Crystal record: ZrSi5CGe5 (P3m1)

This crystal was built from SnSi5CGe5 (P3m1; itself made from SiGe by substitution) by replacing Sn by Ta, then replacing Ta by Zr.

Method
r2SCAN: meta-GGA DFT (VASP), gave the structure
HSE06: hybrid DFT (VASP), at the r2SCAN geometry
PBEsol: plane-wave DFT (GPAW), relaxed for itself

Computing times, on virtual CPUs of a shared Intel Xeon server
Method | k-points | One run
r2SCAN (VASP) | 10×10×2 | not given
r2SCAN (GPAW) | 10×10×2 | 8.6 min on 8 CPUs
PBEsol (GPAW) | 10×10×2 | 2.5 min on 2 CPUs
HSE06 (VASP) | 10×10×2 | not given
One run is the wall time to compute the 12-atom cell from scratch, at fixed geometry with those k-points, plus any analysis of its bands, orbitals and charges, which differs between methods. HSE06 (VASP) takes its exact exchange from every second k-point along each axis.

A machine-learned potential finds that this structure, once disturbed, distorts and gains at least 103 meV per atom. The formation energy's elemental references include diamond-cubic C. HSE06 tends to make a metal's bands too wide and its moments too large, so a GGA is often nearer to measurement. The density of states is a broadened average over interpolated bands, and can be 20% or more from the value at the Fermi level itself.

Structure
The crystal is trigonal (P3m1). Its primitive cell in POSCAR format:
ZrSi5CGe5
1.0
3.6698 0 0
-1.8349 3.1781 0
0 0 20.5135
C Si Ge Zr
1 5 5 1
Direct
0.3333 0.6667 0.5538
0 0 0.9702
0.6667 0.3333 0.3645
0 0 0.526
0.3333 0.6667 0.6464
0.6667 0.3333 0.8085
0.3333 0.6667 0.0197
0.6667 0.3333 0.2496
0 0 0.41
0.6667 0.3333 0.693
0 0 0.8542
0.3333 0.6667 0.1541

Properties
Formation energy (eV/atom): r2SCAN gives 0.301, PBEsol gives 0.308
Volume per atom (Å³): r2SCAN gives 19.94, PBEsol gives 19.78
Density of states within 0.4 eV of E_F (states/eV per atom): r2SCAN gives 0.39, HSE06 gives 0.26, PBEsol gives 0.49

It has no band gap in r2SCAN, and the states at the Fermi level are mainly Zr d and Ge p. It has none in HSE06 either. The tight-binding model GFN1-xTB has no result, as it failed a test of convergence.

Stability
At 0 K, the machine-learned potential PET-OMat-S finds it unstable, with imaginary vibration at the zone centre (down to 32i cm⁻¹). In r2SCAN it is unstable against its elements.